Relaxed structures: MnPdGe

In MnPdGe, one Mn atom in 9 was replaced by Fe, Co or Mo. All runs used one cell of 27 atoms, in which the atoms and the lattice relaxed.

MnPdGe (P-62m), spin-polarized, relaxed in PBEsol:
{"group": "P-62m", "cell": {"a": 7.032, "c": 2.985}, "sites": [["Ge", "1b", 0, 0, 0.5], ["Ge", "2c", "1/3", "2/3", 0], ["Mn", "3g", 0, 0.6237, 0.5], ["Pd", "3f", 0, 0.2933, 0]]}

Fe substituting for Mn in MnPdGe (P-62m), 1 in 9, spin-polarized, relaxed in PBEsol:
{"group": "Amm2", "cell": {"a": 8.858, "b": 12.233, "c": 7.044}, "sites": [["Fe", "2a", 0, 0, 0.3734], ["Ge", "2a", 0, 0, 0.0087], ["Ge", "4c", 0.3328, 0, 0.0007], ["Ge", "4e", 0.5, 0.1661, 0.4993], ["Ge", "8f", 0.165, 0.165, 0.499], ["Mn", "4c", 0.3284, 0, 0.3744], ["Mn", "4d", 0, 0.1866, 0.8126], ["Mn", "8f", 0.3334, 0.1872, 0.812], ["Pd", "2b", 0.5, 0, 0.7046], ["Pd", "4c", 0.1647, 0, 0.7074], ["Pd", "4e", 0.5, 0.1476, 0.1472], ["Pd", "8f", 0.1666, 0.1489, 0.1466]]}

Co substituting for Mn in MnPdGe (P-62m), 1 in 9, spin-polarized, relaxed in PBEsol:
{"group": "Amm2", "cell": {"a": 9.087, "b": 12.147, "c": 6.922}, "sites": [["Co", "2a", 0, 0, 0.3736], ["Ge", "2a", 0, 0, 0.0272], ["Ge", "4c", 0.3328, 0, 0.0071], ["Ge", "4e", 0.5, 0.1632, 0.4977], ["Ge", "8f", 0.1571, 0.158, 0.4951], ["Mn", "4c", 0.3294, 0, 0.3813], ["Mn", "4d", 0, 0.1909, 0.8106], ["Mn", "8f", 0.3325, 0.1889, 0.807], ["Pd", "2b", 0.5, 0, 0.7165], ["Pd", "4c", 0.161, 0, 0.7239], ["Pd", "4e", 0.5, 0.1482, 0.1414], ["Pd", "8f", 0.1713, 0.1513, 0.1377]]}

Mo substituting for Mn in MnPdGe (P-62m), 1 in 9, spin-polarized, relaxed in PBEsol:
{"group": "Amm2", "cell": {"a": 8.969, "b": 12.284, "c": 7.031}, "sites": [["Ge", "2a", 0, 0, 0.013], ["Ge", "4c", 0.3343, 0, 0.0126], ["Ge", "4e", 0.5, 0.1623, 0.4985], ["Ge", "8f", 0.1675, 0.161, 0.4954], ["Mn", "4c", 0.329, 0, 0.374], ["Mn", "4d", 0, 0.1837, 0.806], ["Mn", "8f", 0.3352, 0.1886, 0.8108], ["Mo", "2a", 0, 0, 0.3792], ["Pd", "2b", 0.5, 0, 0.7135], ["Pd", "4c", 0.1752, 0, 0.7227], ["Pd", "4e", 0.5, 0.1504, 0.1445], ["Pd", "8f", 0.1678, 0.1545, 0.1382]]}
